Relaxed structures: BaSrAl4O8

One point defect at a time was put into BaSrAl4O8: Al vacancy; Al interstitial; Cu interstitial. The perfect cell has 42 atoms. Its lattice was held, and the atoms relaxed.

BaSrAl4O8 (P-31m), relaxed in r2SCAN:
{"group": "P-31m", "cell": {"a": 5.27, "c": 7.904}, "sites": [["Al", "4h", "1/3", "2/3", 0.2212], ["Ba", "1a", 0, 0, 0], ["O", "2c", "1/3", "2/3", 0], ["O", "6k", 0, 0.3629, 0.2871], ["Sr", "1b", 0, 0, 0.5]]}

A neutral Al vacancy in BaSrAl4O8 (P-31m), 42-atom cell, spin-polarized, relaxed in r2SCAN:
41
Lattice="-7.9043 4.5635 0 0 -9.1271 0 5.2695 0 7.9042" pbc="T T T"
O -5.406 -3.027 0.012
O -2.621 -1.553 0.002
O -5.26 3.034 0.029
Ba -0.005 -8.992 0.075
Ba -2.533 -4.664 0.063
Ba -5.324 -0.085 0.058
Al -5.242 -3.099 1.744
Al 0.041 -3.044 1.698
Al -2.627 -1.538 1.739
Al -2.59 1.484 1.737
Al -5.233 3.006 1.759
O -3.561 -2.948 2.248
O -0.927 -1.671 2.218
O -3.403 -0.027 2.209
O -0.929 1.356 2.236
O -5.924 -4.603 2.309
O -0.938 -4.362 2.344
O -6.218 1.635 2.259
O -3.562 2.848 2.288
O -5.977 -1.615 2.359
Sr -2.722 -4.643 4.008
Sr 2.608 -4.486 3.991
Sr 0.092 0.029 3.953
O -1.958 0.042 5.413
O 3.571 -6.25 5.521
O -1.705 -2.907 5.623
O 3.599 -2.882 5.628
O 3.302 -0.008 5.634
O 0.719 -4.565 5.676
O 0.94 -1.683 5.66
O 0.932 1.648 5.681
O -1.689 2.935 5.686
Al -2.649 -1.471 5.928
Al 2.62 -7.601 6.138
Al -2.626 1.519 6.101
Al -0.006 -6.084 6.192
Al -0.026 -3.057 6.168
Al 2.617 -1.532 6.174
O -2.608 -1.167 7.715
O 2.746 -7.522 7.883
O -2.576 1.336 7.856

A neutral Al vacancy in BaSrAl4O8 (P-31m), 42-atom cell, spin-polarized, relaxed in PBEsol:
41
Lattice="-7.8801 4.5496 0 0 -9.0991 0 5.2534 0 7.9017" pbc="T T T"
O -5.378 -3.047 0.012
O -2.606 -1.552 0.006
O -5.266 3.014 0.042
Ba 0.011 -8.925 0.072
Ba -2.512 -4.661 0.07
Ba -5.333 -0.118 0.079
Al 0.017 -3.058 1.707
Al -2.593 -1.531 1.743
Al -2.619 1.484 1.736
Al -5.2 -3.07 1.753
Al -5.239 3.002 1.777
O -0.872 -1.594 2.177
O -3.399 -0.032 2.232
O -5.918 -4.565 2.326
O -1.055 -4.312 2.271
O -3.506 -2.954 2.274
O -5.848 -1.538 2.291
O -0.963 1.279 2.258
O -6.213 1.616 2.282
O -3.561 2.854 2.309
Sr -2.687 -4.619 4.008
Sr 2.585 -4.495 3.991
Sr 0.119 -0.002 3.972
O -1.939 0.042 5.34
O 3.546 -6.209 5.526
O 0.711 -4.564 5.648
O -1.717 -2.9 5.642
O 3.571 -2.905 5.629
O 3.312 -0.008 5.629
O 0.93 -1.668 5.658
O 0.917 1.624 5.676
O -1.708 2.942 5.699
Al -2.646 -1.44 5.944
Al 2.611 -7.577 6.136
Al -2.618 1.493 6.067
Al -0.015 -6.074 6.201
Al -0.026 -3.055 6.164
Al 2.614 -1.531 6.173
O -2.598 -1.101 7.719
O -2.529 1.257 7.836
O 2.753 -7.482 7.886

A neutral Al interstitial in BaSrAl4O8 (P-31m), 42-atom cell, spin-polarized, relaxed in r2SCAN:
43
Lattice="-7.9043 4.5635 0 0 -9.1271 0 5.2695 0 7.9042" pbc="T T T"
O -0.075 -6.054 0.021
O -0.075 -3.073 0.021
O -5.331 -2.992 0
Ba -5.332 0 0
Ba -0.079 0 0.017
O -5.331 2.992 0
Al -5.267 -3.037 1.725
Al -2.647 -1.562 1.72
Al -2.647 1.562 1.72
Al -5.267 3.037 1.725
Al -0.019 -6.091 1.752
Al -0.019 -3.036 1.752
O -3.471 0 2.111
O -0.936 -7.522 2.182
O -3.577 -6.15 2.179
O -5.957 -4.564 2.232
O -3.577 -2.977 2.179
O -0.936 -1.605 2.182
O -6.25 -1.694 2.293
O -6.25 1.694 2.293
O -0.659 -4.564 2.371
Sr 0.278 0 3.916
Sr -2.696 -4.564 3.952
Sr 2.237 -4.564 3.988
Al -2.695 0 3.954
O 3.17 0 5.533
O 0.857 -7.434 5.612
O 0.857 -1.693 5.612
O 3.448 -6.169 5.723
O 0.566 -4.564 5.672
O -1.815 -2.978 5.724
O 3.448 -2.958 5.723
O -1.815 2.978 5.724
O -1.918 0 5.793
Al 2.53 -7.6 6.152
Al -0.125 -6.089 6.179
Al -0.125 -3.038 6.179
Al -2.745 -1.563 6.183
Al 2.53 -1.527 6.152
Al -2.745 1.563 6.183
Ba 2.591 -4.564 7.888
O 2.587 -1.49 7.883
O 2.587 1.49 7.883

A neutral Al interstitial in BaSrAl4O8 (P-31m), 42-atom cell, spin-polarized, relaxed in PBEsol:
43
Lattice="-7.8801 4.5496 0 0 -9.0991 0 5.2534 0 7.9017" pbc="T T T"
O -0.087 -6.033 0.026
O -0.087 -3.067 0.026
O -5.315 -2.97 0
Ba -5.315 0 0
Ba -0.081 0 0.019
O -5.315 2.97 0
Al -5.252 -3.026 1.728
Al -2.64 -1.557 1.718
Al -2.64 1.557 1.718
Al -5.252 3.026 1.728
Al -0.023 -6.073 1.761
Al -0.023 -3.026 1.761
O -3.495 0 2.11
O -0.926 -7.525 2.195
O -3.553 -6.111 2.182
O -5.964 -4.55 2.234
O -3.553 -2.988 2.182
O -0.926 -1.574 2.195
O -6.223 -1.67 2.303
O -6.223 1.67 2.303
O -0.679 -4.55 2.388
Sr 0.268 0 3.915
Sr -2.688 -4.55 3.951
Sr 2.237 -4.55 3.987
Al -2.688 0 3.951
O 3.184 0 5.513
O 0.847 -7.429 5.599
O 0.847 -1.67 5.599
O 3.43 -6.124 5.707
O 0.589 -4.55 5.668
O -1.822 -2.989 5.72
O 3.43 -2.975 5.707
O -1.822 2.989 5.72
O -1.877 0 5.795
Al 2.527 -7.576 6.14
Al 2.527 -1.524 6.14
Al -0.124 -6.073 6.173
Al -0.124 -3.026 6.173
Al -2.735 -1.557 6.183
Al -2.735 1.557 6.183
Ba 2.587 -4.55 7.882
O 2.59 -1.482 7.875
O 2.59 1.482 7.875

A neutral Cu interstitial in BaSrAl4O8 (P-31m), 42-atom cell, relaxed in r2SCAN:
{"group": "C2/m", "cell": {"a": 15.809, "b": 9.127, "c": 9.5, "beta": 123.69}, "sites": [["Al", "8j", 0.0712, 0.3325, 0.2197], ["Al", "8j", 0.0957, 0.1687, 0.784], ["Al", "8j", 0.2409, 0.1676, 0.224], ["Ba", "2a", 0, 0, 0], ["Ba", "4i", 0.1676, 0.5, 0.0014], ["Cu", "2c", 0, 0, 0.5], ["O", "4g", 0, 0.3291, 0], ["O", "4i", 0.0258, 0, 0.7339], ["O", "4i", 0.1367, 0.5, 0.2831], ["O", "4i", 0.1927, 0.5, 0.704], ["O", "8j", 0.0149, 0.3217, 0.7186], ["O", "8j", 0.1571, 0.1851, 0.2905], ["O", "8j", 0.1696, 0.1661, 0.0041], ["O", "8j", 0.1797, 0.1778, 0.7166], ["Sr", "2d", 0, 0.5, 0.5], ["Sr", "4i", 0.1818, 0, 0.5025]]}

A neutral Cu interstitial in BaSrAl4O8 (P-31m), 42-atom cell, relaxed in PBEsol:
{"group": "C2/m", "cell": {"a": 15.76, "b": 9.099, "c": 9.489, "beta": 123.62}, "sites": [["Al", "8j", 0.0711, 0.1677, 0.7201], ["Al", "8j", 0.0956, 0.3312, 0.2827], ["Al", "8j", 0.2408, 0.3326, 0.724], ["Ba", "2d", 0, 0.5, 0.5], ["Ba", "4i", 0.1676, 0, 0.5014], ["Cu", "2b", 0, 0.5, 0], ["O", "4h", 0, 0.1714, 0.5], ["O", "4i", 0.0234, 0.5, 0.2296], ["O", "4i", 0.1382, 0, 0.7837], ["O", "4i", 0.191, 0, 0.203], ["O", "8j", 0.0156, 0.176, 0.2177], ["O", "8j", 0.1563, 0.3175, 0.7909], ["O", "8j", 0.1695, 0.335, 0.5035], ["O", "8j", 0.1806, 0.3246, 0.2157], ["Sr", "2a", 0, 0, 0], ["Sr", "4i", 0.1821, 0.5, 0.0029]]}
